Relaxed structures: SiO2

The amount of Sb in SiO2 was varied, by putting it in place of one Si atom in cells of 27 and 18 atoms. In each cell the atoms and the lattice relaxed.

Sb substituting for Si in SiO2 (P3221), 11.1% Sb, spin-polarized, relaxed in r2SCAN (VASP):
27
Lattice="-2.7463 -4.6044 5.3737 5.0155 0.2026 5.3161 -2.4038 4.4175 5.3816" pbc="T T T"
Si 2.432 0.142 3.47
O 1.471 1.272 4.123
O -2.022 -0.905 4.911
Si -1.403 -2.292 5.45
O 0.01 -1.944 6.143
O -2.32 2.386 6.095
O 0.262 1.894 6.349
O -2.376 -3.073 6.489
Si -1.103 2.226 7.143
Si 1.149 -2.329 7.219
O -3.288 -0.656 7.673
O 3.152 0.407 7.784
O 0.792 -3.753 7.9
O -0.914 3.587 7.985
O -1.367 1.018 8.173
O 1.18 -1.178 8.361
Si -2.54 0.154 8.857
Si 2.161 -0.061 9.001
O -3.595 1.142 9.57
O 1.358 1.213 9.594
O -1.913 -0.833 9.966
O 0.809 3.734 9.996
Si -1.398 -2.198 10.648
Si 1.249 2.366 10.733
O 0.025 -1.921 11.345
O 0.163 1.964 11.85
Sb 1.127 -2.345 12.856

Sb substituting for Si in SiO2 (P3221), 11.1% Sb, spin-polarized, relaxed in PBEsol (VASP):
27
Lattice="-2.7557 -4.6217 5.4036 5.0342 0.2035 5.3466 -2.417 4.4426 5.4163" pbc="T T T"
Si 2.439 0.142 3.49
O 1.456 1.266 4.143
O -2.028 -0.902 4.952
Si -1.405 -2.298 5.487
O -2.332 2.409 6.13
O 0.013 -1.938 6.185
O 0.259 1.898 6.385
O -2.38 -3.094 6.526
Si -1.111 2.24 7.183
Si 1.155 -2.33 7.266
O -3.319 -0.64 7.715
O 3.176 0.41 7.841
O 0.799 -3.76 7.955
O -0.919 3.609 8.026
O -1.374 1.025 8.22
O 1.187 -1.173 8.413
Si -2.556 0.16 8.909
Si 2.176 -0.055 9.061
O -3.608 1.157 9.635
O 1.36 1.224 9.653
O -1.926 -0.839 10.018
O 0.806 3.756 10.057
Si -1.409 -2.211 10.703
Si 1.249 2.382 10.798
O 0.028 -1.927 11.389
O 0.161 1.976 11.924
Sb 1.129 -2.347 12.92

Sb substituting for Si in SiO2 (P3221), 16.7% Sb, spin-polarized, relaxed in r2SCAN (VASP):
18
Lattice="4.9653 0.0327 0.1854 -2.4543 4.251 0 0.4042 0.2334 11.4747" pbc="T T T"
O 2.829 2.29 0.276
O 0.445 1.851 1.27
Sb -1.296 2.401 1.912
O 3.274 0.65 2.74
O -0.752 3.057 3.735
Si 2.597 0.109 4.127
O 1.754 1.311 4.787
O 1.233 3.85 5.21
Si 1.651 2.456 5.923
O 3.048 2.711 6.677
O 0.557 1.974 7.01
Si -0.906 2.191 7.65
O 3.516 0.849 8.475
O -0.822 3.311 8.808
Si 0.098 4.394 9.562
O 1.554 1.201 10.275
O 1.038 3.731 10.699
Si 1.657 2.401 11.358

Sb substituting for Si in SiO2 (P3221), 16.7% Sb, spin-polarized, relaxed in PBEsol (VASP):
18
Lattice="4.9935 0.0346 0.1786 -2.4668 4.2726 0 0.3901 0.2252 11.4994" pbc="T T T"
O 2.85 2.325 0.26
O 0.468 1.832 1.279
Sb -1.291 2.386 1.917
O 3.303 0.621 2.733
O -0.782 3.076 3.752
Si 2.601 0.108 4.129
O 1.756 1.333 4.766
O 1.22 3.876 5.234
Si 1.642 2.464 5.927
O 3.044 2.718 6.692
O 0.541 1.961 7.01
Si -0.92 2.194 7.666
O 3.544 0.847 8.502
O -0.829 3.33 8.819
Si 0.092 4.418 9.584
O 1.547 1.216 10.277
O 1.014 3.753 10.745
Si 1.652 2.409 11.382
